Relaxed structures: NbAg

Biaxial strain was applied to NbAg in the (001) plane. Positive strain is tensile. The atoms and the rest of the lattice relaxed, so that the only stress is the imposed one.

NbAg (P4/nmm), relaxed in PBE (CP2K):
{"group": "P4/nmm", "origin": 2, "cell": {"a": 3.444, "c": 6.183}, "sites": [["Ag", "2c", 0.25, 0.25, 0.6184], ["Nb", "2c", 0.25, 0.25, 0.1075]]}

NbAg (P4/nmm), -1% biaxial strain in the (001) plane, relaxed in r2SCAN (VASP):
{"group": "P4/nmm", "origin": 2, "cell": {"a": 3.388, "c": 6.183}, "sites": [["Ag", "2c", 0.25, 0.25, 0.6177], ["Nb", "2c", 0.25, 0.25, 0.1097]]}

NbAg (P4/nmm), -1% biaxial strain in the (001) plane, relaxed in PBEsol (GPAW):
{"group": "P4/nmm", "origin": 2, "cell": {"a": 3.358, "c": 6.09}, "sites": [["Ag", "2c", 0.25, 0.25, 0.6179], ["Nb", "2c", 0.25, 0.25, 0.112]]}

NbAg (P4/nmm), -0.5% biaxial strain in the (001) plane, relaxed in r2SCAN (VASP):
{"group": "P4/nmm", "origin": 2, "cell": {"a": 3.405, "c": 6.15}, "sites": [["Ag", "2c", 0.25, 0.25, 0.6173], ["Nb", "2c", 0.25, 0.25, 0.1098]]}

NbAg (P4/nmm), -0.5% biaxial strain in the (001) plane, relaxed in PBEsol (GPAW):
{"group": "P4/nmm", "origin": 2, "cell": {"a": 3.375, "c": 6.059}, "sites": [["Ag", "2c", 0.25, 0.25, 0.6175], ["Nb", "2c", 0.25, 0.25, 0.112]]}

NbAg (P4/nmm), +0.5% biaxial strain in the (001) plane, relaxed in r2SCAN (VASP):
{"group": "P4/nmm", "origin": 2, "cell": {"a": 3.439, "c": 6.086}, "sites": [["Ag", "2c", 0.25, 0.25, 0.6164], ["Nb", "2c", 0.25, 0.25, 0.11]]}

NbAg (P4/nmm), +0.5% biaxial strain in the (001) plane, relaxed in PBEsol (GPAW):
{"group": "P4/nmm", "origin": 2, "cell": {"a": 3.409, "c": 5.998}, "sites": [["Ag", "2c", 0.25, 0.25, 0.6168], ["Nb", "2c", 0.25, 0.25, 0.1121]]}

NbAg (P4/nmm), +1% biaxial strain in the (001) plane, relaxed in r2SCAN (VASP):
{"group": "P4/nmm", "origin": 2, "cell": {"a": 3.456, "c": 6.057}, "sites": [["Ag", "2c", 0.25, 0.25, 0.616], ["Nb", "2c", 0.25, 0.25, 0.1101]]}

NbAg (P4/nmm), +1% biaxial strain in the (001) plane, relaxed in PBEsol (GPAW):
{"group": "P4/nmm", "origin": 2, "cell": {"a": 3.426, "c": 5.968}, "sites": [["Ag", "2c", 0.25, 0.25, 0.6164], ["Nb", "2c", 0.25, 0.25, 0.1121]]}

NbAg (P4/nmm), +1% biaxial strain in the (001) plane, relaxed in PBE (CP2K):
{"group": "P4/nmm", "origin": 2, "cell": {"a": 3.478, "c": 6.121}, "sites": [["Ag", "2c", 0.25, 0.25, 0.6175], ["Nb", "2c", 0.25, 0.25, 0.1077]]}

NbAg (P4/nmm), +1% biaxial strain in the (001) plane, other dimensions held, relaxed in r2SCAN (VASP):
{"group": "P4/nmm", "origin": 2, "cell": {"a": 3.456, "c": 6.117}, "sites": [["Ag", "2c", 0.25, 0.25, 0.6167], ["Nb", "2c", 0.25, 0.25, 0.1092]]}

NbAg (P4/nmm), +1% biaxial strain in the (001) plane, other dimensions held, relaxed in PBEsol (GPAW):
{"group": "P4/nmm", "origin": 2, "cell": {"a": 3.426, "c": 6.028}, "sites": [["Ag", "2c", 0.25, 0.25, 0.617], ["Nb", "2c", 0.25, 0.25, 0.1113]]}
